TiTaNbRh (F-43m)

This crystal was derived from TiTaMoRh (F-43m) by replacing Mo by Nb.

Method
Our DFT code relaxed the cell in r2SCAN, with our DFT code's soft PAW datasets, plane waves to 500 eV, Gaussian smearing of 0.1 eV. A copy was also relaxed with PBEsol (our DFT code).

Computing times, on virtual CPUs of a shared AMD EPYC server
Method | k-points | One run
r2SCAN (our DFT code) | 11×11×11 | 38 s on 1 CPU
PBEsol (our DFT code) | 11×11×11 | 23 s on 1 CPU
MVS (VASP) | 11×11×11 | not given
rSCAN (GPAW) | 11×11×11 | not given
HSE06 (our DFT code) | 9×9×9 | 47 s on 4 CPUs
HSEsol (our DFT code) | 9×9×9 | 45 s on 4 CPUs
One run is the wall time to compute the 4-atom cell from scratch, at fixed geometry with those k-points, plus any analysis of its bands, orbitals and charges, which differs between methods.

The plasma energy is the unscreened one, from the bands' slopes on the Fermi surface, which was sampled on a fine grid of its own, and not on the k-mesh. It is not the plasmon's energy, which is shifted by transitions between bands. Among metals that have been measured, Drude fits to optical data mostly come within 10% of such values for simple and noble metals. They are up to about 40% lower for transition metals and their compounds, and lower still for strongly correlated ones. Spin-orbit coupling can matter with Ta: in tests on metals with 5d elements, it lowered the plasma energy by 5% typically and 17% at most. The resistivity is only the part that phonons cause in a perfect, ordered crystal, by the Boltzmann equation with harmonic phonons and no thermal expansion. ABINIT's is scaled to our DFT code's PBEsol plasma energy. In tests, half of 74 compounds measured 1.1 to 2 times r2SCAN's value, or 1.2 to 2.1 times PBEsol's, in part from their defects. A quarter measured more, carbides often several times as much, and a few about a third less than was computed. Spin-orbit coupling is left out, and can matter with Ta: in tests with Ta, W, Re, Ir and Pt, leaving it out put the resistivity 4 to 36% low.

Properties
Property | Method and value
Formation energy (eV/atom) | r2SCAN gives −0.359, PBEsol gives −0.355
Volume per atom (Å³) | r2SCAN gives 16.12, PBEsol gives 15.78
Resistivity from phonons at 300 K (mean over directions), in μΩ cm | r2SCAN gives 26.9, PBEsol gives 22.4
Drude plasma energy (mean over directions), in eV | r2SCAN gives 4.56, PBEsol gives 4.56

It has no band gap in r2SCAN. It has none in HSE06 or HSEsol either.

Stability
At 0 K, r2SCAN finds no imaginary vibration in a supercell of 256 atoms.

Structure
The crystal is cubic (F-43m). Its primitive cell in fractional coordinates:
a, b, c = 4.501, 4.501, 4.501 Å; α, β, γ = 60°, 60°, 60°
Ti 0 0 0
Nb 0.75 0.75 0.75
Rh 0.25 0.25 0.25
Ta 0.5 0.5 0.5